Relaxed structures: CeRh3B

In CeRh3B, every Rh atom was replaced by Cu or Ir. Each began in the structure of CeRh3B, and the atoms and the lattice relaxed within its symmetry.

CeRh3B (Pm-3m), relaxed in LDA (GPAW):
{"group": "Pm-3m", "cell": {"a": 4.158}, "sites": [["B", "1b", 0.5, 0.5, 0.5], ["Ce", "1a", 0, 0, 0], ["Rh", "3c", 0, 0.5, 0.5]]}

CeRh3B (Pm-3m), relaxed in r2SCAN (GPAW):
{"group": "Pm-3m", "cell": {"a": 4.222}, "sites": [["B", "1b", 0.5, 0.5, 0.5], ["Ce", "1a", 0, 0, 0], ["Rh", "3c", 0, 0.5, 0.5]]}

CeIr3B (Pm-3m), spin-polarized, relaxed in LDA (GPAW):
{"group": "Pm-3m", "cell": {"a": 4.19}, "sites": [["B", "1b", 0.5, 0.5, 0.5], ["Ce", "1a", 0, 0, 0], ["Ir", "3c", 0, 0.5, 0.5]]}

CeIr3B (Pm-3m), spin-polarized, relaxed in r2SCAN (GPAW):
{"group": "Pm-3m", "cell": {"a": 4.246}, "sites": [["B", "1b", 0.5, 0.5, 0.5], ["Ce", "1a", 0, 0, 0], ["Ir", "3c", 0, 0.5, 0.5]]}

CeCu3B (Pm-3m), held on the lattice of CeRh3B, spin-polarized, relaxed in PBEsol (VASP):
{"group": "Pm-3m", "cell": {"a": 4.178}, "sites": [["B", "1b", 0.5, 0.5, 0.5], ["Ce", "1a", 0, 0, 0], ["Cu", "3c", 0, 0.5, 0.5]]}

CeCu3B (Pm-3m), held on the lattice of CeRh3B, spin-polarized, relaxed in LDA (GPAW):
{"group": "Pm-3m", "cell": {"a": 4.158}, "sites": [["B", "1b", 0.5, 0.5, 0.5], ["Ce", "1a", 0, 0, 0], ["Cu", "3c", 0, 0.5, 0.5]]}

CeCu3B (Pm-3m), held on the lattice of CeRh3B, spin-polarized, relaxed in r2SCAN (GPAW):
{"group": "Pm-3m", "cell": {"a": 4.222}, "sites": [["B", "1b", 0.5, 0.5, 0.5], ["Ce", "1a", 0, 0, 0], ["Cu", "3c", 0, 0.5, 0.5]]}
